Relaxed structures: SnSe2

In SnSe2, one Sn atom in 8 was replaced by Al or Bi. All runs used one cell of 24 atoms, in which the atoms and the lattice relaxed.

SnSe2 (I41/amd), relaxed in PBE (VASP):
{"group": "I4_1/amd", "origin": 2, "cell": {"a": 7.831, "c": 11.045}, "sites": [["Se", "16h", 0, 0.0028, 0.751], ["Sn", "8c", 0, 0, 0]]}

Al substituting for Sn in SnSe2 (I41/amd), 1 in 8, relaxed in PBE (VASP):
{"group": "P2/m", "cell": {"a": 7.671, "b": 7.817, "c": 10.965, "beta": 91.49}, "sites": [["Al", "1d", 0.5, 0, 0], ["Se", "2m", 0.0029, 0, 0.749], ["Se", "2m", 0.4928, 0, 0.2375], ["Se", "2n", 0.0057, 0.5, 0.7499], ["Se", "2n", 0.4902, 0.5, 0.2483], ["Se", "4o", 0.2505, 0.2501, 0.5023], ["Se", "4o", 0.2624, 0.2394, 0.0025], ["Sn", "1a", 0, 0, 0], ["Sn", "1f", 0, 0.5, 0.5], ["Sn", "1h", 0.5, 0.5, 0.5], ["Sn", "4o", 0.2577, 0.2485, 0.7548]]}

Bi substituting for Sn in SnSe2 (I41/amd), 1 in 8, relaxed in PBE (VASP):
{"group": "P2/m", "cell": {"a": 7.911, "b": 7.785, "c": 11.145, "beta": 91.09}, "sites": [["Bi", "1a", 0, 0, 0], ["Se", "2m", 0.0109, 0, 0.7382], ["Se", "2m", 0.4986, 0, 0.2473], ["Se", "2n", 0.0091, 0.5, 0.7466], ["Se", "2n", 0.4996, 0.5, 0.2536], ["Se", "4o", 0.2499, 0.2522, 0.5006], ["Se", "4o", 0.2642, 0.2581, 0.9948], ["Sn", "1d", 0.5, 0, 0], ["Sn", "1f", 0, 0.5, 0.5], ["Sn", "1h", 0.5, 0.5, 0.5], ["Sn", "4o", 0.2551, 0.2494, 0.7473]]}
